Relaxed structures: Ag2ZnGeS4

In Ag2ZnGeS4, every Zn atom was replaced by Ni, Cu or Cd. Each began in the structure of Ag2ZnGeS4, and the atoms and the lattice relaxed within its symmetry.

Ag2ZnGeS4 (I-4), relaxed in vdW-DF2 (SIESTA):
{"group": "I-4", "cell": {"a": 6.009, "c": 10.926}, "sites": [["Ag", "2a", 0, 0, 0], ["Ag", "2d", 0, 0.5, 0.75], ["Ge", "2c", 0, 0.5, 0.25], ["S", "8g", 0.2112, 0.259, 0.3732], ["Zn", "2b", 0, 0, 0.5]]}

Ag2NiGeS4 (I-4), spin-polarized, relaxed in PBEsol (our DFT code):
{"group": "I-4", "cell": {"a": 5.505, "c": 10.462}, "sites": [["Ag", "2a", 0, 0, 0], ["Ag", "2d", 0, 0.5, 0.75], ["Ge", "2c", 0, 0.5, 0.25], ["Ni", "2b", 0, 0, 0.5], ["S", "8g", 0.2106, 0.2439, 0.379]]}

Ag2NiGeS4 (I-4), spin-polarized, relaxed in vdW-DF2 (SIESTA):
{"group": "I-4", "cell": {"a": 5.923, "c": 10.841}, "sites": [["Ag", "2a", 0, 0, 0], ["Ag", "2d", 0, 0.5, 0.75], ["Ge", "2c", 0, 0.5, 0.25], ["Ni", "2b", 0, 0, 0.5], ["S", "8g", 0.2039, 0.2461, 0.3789]]}

Ag2CuGeS4 (I-4), relaxed in vdW-DF2 (SIESTA):
{"group": "I-4", "cell": {"a": 5.908, "c": 10.992}, "sites": [["Ag", "2a", 0, 0, 0], ["Ag", "2d", 0, 0.5, 0.75], ["Cu", "2b", 0, 0, 0.5], ["Ge", "2c", 0, 0.5, 0.25], ["S", "8g", 0.2108, 0.254, 0.375]]}

Ag2CdGeS4 (I-4), relaxed in vdW-DF2 (SIESTA):
{"group": "I-4", "cell": {"a": 6.067, "c": 11.437}, "sites": [["Ag", "2a", 0, 0, 0], ["Ag", "2d", 0, 0.5, 0.75], ["Cd", "2b", 0, 0, 0.5], ["Ge", "2c", 0, 0.5, 0.25], ["S", "8g", 0.2248, 0.2738, 0.3664]]}

Ag2CdGeS4 (I-4), held on the lattice of Ag2ZnGeS4, relaxed in r2SCAN (our DFT code):
{"group": "I-4", "cell": {"a": 5.743, "c": 10.416}, "sites": [["Ag", "2a", 0, 0, 0], ["Ag", "2d", 0, 0.5, 0.75], ["Cd", "2b", 0, 0, 0.5], ["Ge", "2c", 0, 0.5, 0.25], ["S", "8g", 0.2254, 0.7278, 0.1342]]}

Ag2CdGeS4 (I-4), held on the lattice of Ag2ZnGeS4, relaxed in PBEsol (our DFT code):
{"group": "I-4", "cell": {"a": 5.637, "c": 10.501}, "sites": [["Ag", "2a", 0, 0, 0], ["Ag", "2d", 0, 0.5, 0.75], ["Cd", "2b", 0, 0, 0.5], ["Ge", "2c", 0, 0.5, 0.25], ["S", "8g", 0.2281, 0.7336, 0.1336]]}

Ag2CdGeS4 (I-4), held on the lattice of Ag2ZnGeS4, relaxed in vdW-DF2 (SIESTA):
{"group": "I-4", "cell": {"a": 6.009, "c": 10.926}, "sites": [["Ag", "2a", 0, 0, 0], ["Ag", "2d", 0, 0.5, 0.75], ["Cd", "2b", 0, 0, 0.5], ["Ge", "2c", 0, 0.5, 0.25], ["S", "8g", 0.2265, 0.2732, 0.3668]]}
